V4Ni5 (I4/mmm)

V4Ni5 was modelled from V4Co5 (I4/mmm) by replacing Co by Ni.

How was it computed?
VASP relaxed the cell in r2SCAN, with PBE PAW potentials (V_sv, Ni), a 500 eV cutoff, Gaussian smearing of 0.1 eV. A copy was also relaxed with the machine-learned potential PET-OMat-S.

Computing times, on virtual CPUs of a shared Intel Xeon server
Method | k-points | One run
r2SCAN (VASP) | 10×10×10 | 4.8 min on 16 CPUs
PET-OMat-S | n/a | 1 s on 1 CPU
One run is the wall time to compute the 9-atom cell from scratch, at fixed geometry with those k-points, plus any analysis of its bands, orbitals and charges, which differs between methods.

The properties listed below are for a state with no moment on Ni. The density of states is a broadened average over interpolated bands, and can be 20% or more from the value at the Fermi level itself.

Where are the atoms?
data_V4Ni5
_symmetry_space_group_name_H-M 'I4/mmm'
_symmetry_Int_Tables_number 139
_cell_length_a 7.913
_cell_length_b 7.913
_cell_length_c 3.322
_cell_angle_alpha 90
_cell_angle_beta 90
_cell_angle_gamma 90
loop_
_atom_site_label
_atom_site_fract_x
_atom_site_fract_y
_atom_site_fract_z
V1 0 0.3262 0
Ni1 0 0 0
Ni2 0.3366 0.3366 0

What is known of its stability?
At 0 K, PET-OMat-S finds no imaginary vibration in a supercell of 72 atoms.

What does the calculation predict?
Property | r2SCAN | PET-OMat-S
Formation energy (eV/atom) | −0.126 | −0.150
Volume per atom (Å³) | 11.56 | 11.79
Bulk modulus (GPa) | n/a | 197
Density of states within 0.4 eV of E_F (states/eV per atom) | 1.13 | n/a

It has no band gap in r2SCAN, and the states at the Fermi level are mainly V d and Ni d.